Relaxed structures: HfTiS2Se2

The amount of Br in HfTiS2Se2 was varied, by putting it in place of one S atom in cells of 24 and 12 atoms. In each cell the atoms and the lattice relaxed.

Br substituting for S in HfTiS2Se2 (P-3m1), 12.5% Br, relaxed in PBE+D3(BJ) (VASP):
{"group": "P3m1", "cell": {"a": 7.123, "c": 11.728}, "sites": [["Br", "1a", 0, 0, 0.3697], ["Hf", "1c", "2/3", "1/3", 0.9956], ["Hf", "3d", 0.1667, 0.3334, 0.9976], ["S", "1b", "1/3", "2/3", 0.6257], ["S", "3d", 0.0012, 0.5006, 0.3883], ["S", "3d", 0.3285, 0.1643, 0.6161], ["Se", "1a", 0, 0, 0.857], ["Se", "1b", "1/3", "2/3", 0.1391], ["Se", "3d", 0.0007, 0.5004, 0.8562], ["Se", "3d", 0.3357, 0.1679, 0.1377], ["Ti", "1c", "2/3", "1/3", 0.5104], ["Ti", "3d", 0.1768, 0.3535, 0.5048]]}

Br substituting for S in HfTiS2Se2 (P-3m1), 25% Br, relaxed in PBE+D3(BJ) (VASP):
12
Lattice="3.567 0 0 -1.7835 3.0891 0 0 0 23.6298" pbc="T T T"
Se 0 2.059 1.468
Br 1.783 1.03 4.491
Ti 0 0 6.185
S 0 2.059 7.453
Se 1.783 1.03 10.258
Hf 0 0 11.911
Se 0 2.059 13.557
S 1.783 1.03 16.334
Ti 0 0 17.678
S 0 2.059 19.025
Se 1.783 1.03 21.797
Hf 0 0 23.437
